Crystal record: Sr3Zn6SbAs5 (P31m)

Sr3Zn6SbAs5 was built from SrZn2Sb2 (P-3m1) by replacing 83.3% of the Sb by As in an ordered pattern.

Method
The geometry is from PBEsol (VASP, 450 eV cutoff) under symmetry constraints. Values from the machine-learned potential PET-OMAD-S follow a separate relaxation.

Computing times, on virtual CPUs of a shared server
Method | k-points | Work | Runs | Total CPU time
PBEsol (VASP) | 4×5×5 | 5 cells of 15 atoms, relaxed | 44 | 5.8 h
PET-OMAD-S | n/a | 5 cells of 15 atoms, relaxed, some with phonons and elastic constants | 126 | 1.1 min
This crystal was computed as one of a series. A total includes any relaxation, mostly from another method's geometry, and further runs for band edges, spin states, other properties or references, whose cells and meshes can differ.

Structure
The crystal is trigonal (P31m). Its primitive cell in fractional coordinates:
a, b, c = 7.27, 7.338, 7.338 Å; α, β, γ = 120°, 90°, 90°
Zn 0.3735 0 0.6667
Zn 0.3735 0.3333 0.3333
Zn 0.3535 0.6667 0
Zn 0.6272 0.3164 0
Zn 0.6272 0.6667 0.6498
Zn 0.6272 0.0169 0.3502
Sr 0.0056 0.0063 0
Sr 0.0056 0.327 0.6604
Sr 0.0056 0.6667 0.3396
As 0.2708 0.3324 0
As 0.2708 0.6667 0.6657
As 0.2708 0.001 0.3343
As 0.7312 0 0.6667
As 0.7312 0.3333 0.3333
Sb 0.7263 0.6667 0

Properties
Property | PBEsol | PET-OMAD-S
Band gap (eV) | 0.11 | n/a
Formation energy (eV/atom) | −0.613 | −0.619
Volume per atom (Å³) | 22.60 | 22.57
Bulk modulus (GPa) | n/a | 56

The PBEsol gap is so narrow that the bands may be crossed or inverted.

Stability
At 0 K, PET-OMAD-S finds no imaginary vibration at the zone centre. Its PBEsol energy of mixing from SrZn2Sb2 and SrZn2As2 in the P-3m1 structure is +9 meV/atom.